Relaxed structures: Hf4InC2Sb

Hydrostatic pressure was applied to Hf4InC2Sb. The atoms and the lattice relaxed at each pressure.

Hf4InC2Sb (P-6m2), relaxed in PBEsol (Quantum ESPRESSO):
{"group": "P-6m2", "cell": {"a": 3.328, "c": 14.256}, "sites": [["C", "2i", "2/3", "1/3", 0.2555], ["Hf", "2g", 0, 0, 0.3406], ["Hf", "2h", "1/3", "2/3", 0.1717], ["In", "1a", 0, 0, 0], ["Sb", "1d", "1/3", "2/3", 0.5]]}

Hf4InC2Sb (P-6m2), at 2.5 GPa, relaxed in r2SCAN (VASP):
{"group": "P-6m2", "cell": {"a": 3.335, "c": 14.215}, "sites": [["C", "2i", "2/3", "1/3", 0.2556], ["Hf", "2g", 0, 0, 0.3409], ["Hf", "2h", "1/3", "2/3", 0.1714], ["In", "1a", 0, 0, 0], ["Sb", "1d", "1/3", "2/3", 0.5]]}

Hf4InC2Sb (P-6m2), at 2.5 GPa, relaxed in PBEsol (Quantum ESPRESSO):
{"group": "P-6m2", "cell": {"a": 3.31, "c": 14.18}, "sites": [["C", "2i", "2/3", "1/3", 0.2551], ["Hf", "2g", 0, 0, 0.3407], ["Hf", "2h", "1/3", "2/3", 0.1709], ["In", "1a", 0, 0, 0], ["Sb", "1d", "1/3", "2/3", 0.5]]}

Hf4InC2Sb (P-6m2), at 2.5 GPa, relaxed in r2SCAN-L (VASP):
{"group": "P-6m2", "cell": {"a": 3.342, "c": 14.216}, "sites": [["C", "2i", "2/3", "1/3", 0.2559], ["Hf", "2g", 0, 0, 0.3414], ["Hf", "2h", "1/3", "2/3", 0.1714], ["In", "1a", 0, 0, 0], ["Sb", "1d", "1/3", "2/3", 0.5]]}

Hf4InC2Sb (P-6m2), at 5 GPa, relaxed in r2SCAN (VASP):
{"group": "P-6m2", "cell": {"a": 3.317, "c": 14.144}, "sites": [["C", "2i", "2/3", "1/3", 0.2553], ["Hf", "2g", 0, 0, 0.341], ["Hf", "2h", "1/3", "2/3", 0.1707], ["In", "1a", 0, 0, 0], ["Sb", "1d", "1/3", "2/3", 0.5]]}

Hf4InC2Sb (P-6m2), at 5 GPa, relaxed in PBEsol (Quantum ESPRESSO):
{"group": "P-6m2", "cell": {"a": 3.292, "c": 14.113}, "sites": [["C", "2i", "2/3", "1/3", 0.2548], ["Hf", "2g", 0, 0, 0.3408], ["Hf", "2h", "1/3", "2/3", 0.1702], ["In", "1a", 0, 0, 0], ["Sb", "1d", "1/3", "2/3", 0.5]]}

Hf4InC2Sb (P-6m2), at 5 GPa, relaxed in r2SCAN-L (VASP):
{"group": "P-6m2", "cell": {"a": 3.324, "c": 14.146}, "sites": [["C", "2i", "2/3", "1/3", 0.2556], ["Hf", "2g", 0, 0, 0.3415], ["Hf", "2h", "1/3", "2/3", 0.1707], ["In", "1a", 0, 0, 0], ["Sb", "1d", "1/3", "2/3", 0.5]]}

Hf4InC2Sb (P-6m2), at 7.5 GPa, relaxed in r2SCAN (VASP):
{"group": "P-6m2", "cell": {"a": 3.301, "c": 14.08}, "sites": [["C", "2i", "2/3", "1/3", 0.255], ["Hf", "2g", 0, 0, 0.3411], ["Hf", "2h", "1/3", "2/3", 0.1701], ["In", "1a", 0, 0, 0], ["Sb", "1d", "1/3", "2/3", 0.5]]}

Hf4InC2Sb (P-6m2), at 7.5 GPa, relaxed in PBEsol (Quantum ESPRESSO):
{"group": "P-6m2", "cell": {"a": 3.276, "c": 14.053}, "sites": [["C", "2i", "2/3", "1/3", 0.2545], ["Hf", "2g", 0, 0, 0.3409], ["Hf", "2h", "1/3", "2/3", 0.1696], ["In", "1a", 0, 0, 0], ["Sb", "1d", "1/3", "2/3", 0.5]]}

Hf4InC2Sb (P-6m2), at 7.5 GPa, relaxed in r2SCAN-L (VASP):
{"group": "P-6m2", "cell": {"a": 3.307, "c": 14.082}, "sites": [["C", "2i", "2/3", "1/3", 0.2553], ["Hf", "2g", 0, 0, 0.3415], ["Hf", "2h", "1/3", "2/3", 0.17], ["In", "1a", 0, 0, 0], ["Sb", "1d", "1/3", "2/3", 0.5]]}
